MgScRh (P-62m)

The starting structure is a calculated one from the Alexandria database (agm002221154).

r2SCAN: meta-GGA DFT (our DFT code), gave the structure
HSE06: hybrid DFT (our DFT code), at the r2SCAN geometry
PBEsol: plane-wave DFT (our DFT code), relaxed for itself

Computing times, on virtual CPUs of a shared AMD EPYC server
Method | k-points | One run
r2SCAN (our DFT code) | 5×5×9 | 46 s on 1 CPU
PBEsol (our DFT code) | 5×5×9 | 26 s on 1 CPU
r2SCAN+rVV10 (VASP) | 5×5×9 | not given
HSE06 (our DFT code) | 5×5×9 | 1.7 min on 6 CPUs
PBEsol+DMFT (w2dynamics) | 10×6×6 | not given
One run is the wall time to compute the 9-atom cell from scratch, at fixed geometry with those k-points, plus any analysis of its bands, orbitals and charges, which differs between methods. DMFT's k-points and times are for primitive cells, which can have fewer atoms, and one run covers its bands and all the iterations of its loop.

The resistivity is only the part that phonons cause in a perfect, ordered crystal, by the Boltzmann equation with harmonic phonons and no thermal expansion. In tests, half of 74 compounds measured 1.1 to 2 times r2SCAN's value, or 1.2 to 2.1 times PBEsol's, in part from their defects. A quarter measured more, carbides often several times as much, and a few about a third less than was computed. The mean over directions is the inverse of the mean conductivity, and is near a polycrystal's value. HSE06 tends to make a metal's bands too wide and its moments too large, so a GGA is often nearer to measurement. The density of states is a broadened average over interpolated bands, and can be 20% or more from the value at the Fermi level itself.

{"space_group": "P-62m (No. 189)", "abc_angstrom": [7.034, 7.034, 3.834], "angles": [90, 90, 120], "sites": [["Mg", "3g", 0, 0.75, 0.5], ["Sc", "3f", 0, 0.4094, 0], ["Rh", "1a", 0, 0, 0], ["Rh", "2d", 0.3333, 0.6667, 0.5]]}

Property | r2SCAN | HSE06 | PBEsol
Formation energy (eV/atom) | −0.616 | n/a | −0.546
Volume per atom (Å³) | 18.25 | n/a | 17.92
Resistivity from phonons at 300 K (mean over directions), in μΩ cm | 48.8 | n/a | 54.2
Bulk modulus (GPa) | n/a | n/a | 99
Density of states at E_F (states/eV per atom) | 0.58 | 0.47 | 0.63
Highest phonon at Γ (cm⁻¹) | n/a | n/a | 347

It has no band gap in r2SCAN. It has none in HSE06 either. Dynamical mean-field theory (PBEsol+DMFT in w2dynamics; U = 4.5 eV and J = 0.67 eV on Rh d) describes the paramagnet at 600 K. Such results depend on U and J. The paramagnet is a Fermi liquid. It has a mass enhancement of 1.0 and no large unscreened d moment.

At 0 K, r2SCAN finds no imaginary vibration in a supercell of 144 atoms, though the machine-learned potential MACE-MPA-0 finds a vibration that is very soft or unstable.